CuAlAsCl (R3m)

CuAlAsCl was derived from CuAlAsBr (R3m; itself made from ZnSe by substitution) by replacing Br by Cl.

VASP relaxed the cell in PBE+D3(BJ), with PBE PAW potentials (Al, Cl, Cu, As), a 500 eV cutoff, Gaussian smearing of 0.1 eV.

Computing times, on virtual CPUs of a shared server
Method | k-points | One run
PBE+D3(BJ) (VASP) | 10×10×10 | 2.2 min on 1 CPU
One run is the wall time to compute the 4-atom cell from scratch, at fixed geometry with those k-points, plus any analysis of its bands, orbitals and charges, which differs between methods.

The cell's proportions changed by 48% as it relaxed. A machine-learned potential finds that this structure, once disturbed, distorts and gains at least 80 meV per atom. The density of states is a broadened average over interpolated bands, and can be 20% or more from the value at the Fermi level itself. The orbitals' densities at the program's own Fermi level add up to more than the PBE+D3(BJ) density of states. Two such values in three are over 10% too low, and some by half.

data_CuAlAsCl
_symmetry_space_group_name_H-M 'R3m'
_symmetry_Int_Tables_number 160
_cell_length_a 3.058
_cell_length_b 3.058
_cell_length_c 25.609
_cell_angle_alpha 90
_cell_angle_beta 90
_cell_angle_gamma 120
loop_
_atom_site_label
_atom_site_fract_x
_atom_site_fract_y
_atom_site_fract_z
Al1 0 0 0.9734
Cu1 0 0 0.5721
As1 0 0 0.8325
Cl1 0 0 0.3719

Property | PBE+D3(BJ)
Formation energy (eV/atom) | −0.284
Volume per atom (Å³) | 17.28
Density of states at E_F (states/eV per atom) | 0.14

It has no band gap in PBE+D3(BJ), and the states at the Fermi level are mainly As p and Cu d.